NaLiBi2Cl4Br4 (Immm)

NaLiBi2Cl4Br4 was derived from NaBiCl2Br2 (Cmmm; itself made from CaCl2 by substitution) by replacing 50% of the Na by Li in an ordered pattern.

PBE: plane-wave DFT (our DFT code), gave the structure
HSE06@PBE: hybrid DFT (GPAW), at the PBE geometry
PET-OMat-S+D3(BJ): machine-learned potential, relaxed for itself

Spin-orbit coupling is left out of the properties listed below, though the crystal holds Bi. The formation energy's elemental references include the Br2 molecule.

Band gap (eV): PBE gives 2.61, HSE06@PBE gives 3.45
Formation energy (eV/atom): PBE gives −1.203, PET-OMat-S+D3(BJ) gives −1.392
Volume per atom (Å³): PBE gives 33.22, PET-OMat-S+D3(BJ) gives 29.79
Mean static permittivity: PBE gives 18.9
Bulk modulus (GPa): PBE gives 10
Harmonic-mean electron mass (m_e): PBE gives 0.643

In PBE the gap is indirect; the valence edge is mainly Cl p and Br p; the conduction edge is mainly Bi p.

At 0 K, PBE finds no imaginary vibration at the zone centre, though local-orbital PBE in the program CP2K finds a vibration that is very soft or unstable.

The crystal is orthorhombic (Immm). Its primitive cell in POSCAR format:
NaLiBi2Cl4Br4
1.0
4.3839 -5.4604 4.1631
4.3839 5.4604 4.1631
-4.3839 -5.4604 4.1631
Li Na Cl Br Bi
1 1 4 4 2
Direct
0 0 0
0 0.5 0.5
0.8102 0.2312 0.4211
0.8102 0.7688 0.9586
0.1898 0.2312 0.0414
0.1898 0.7688 0.5789
0.311 0.189 0.5
0.3164 0.6836 0
0.689 0.811 0.5
0.6836 0.3164 0
0.5 0.2464 0.7464
0.5 0.7536 0.2536

Computing times, on virtual CPUs of a shared Intel Xeon (Granite Rapids) server
Method | k-points | One run
PBE (our DFT code) | 4×4×4 | 86 s on 1 CPU
r2SCAN (VASP) | 4×4×4 | not given
HSE06@PBE (GPAW) | 2×2×2 | not given
PET-OMat-S+D3(BJ) | n/a | under 1 s on 1 CPU
One run is the wall time to compute the 12-atom cell from scratch, at fixed geometry with those k-points, plus any analysis of its bands, orbitals and charges, which differs between methods.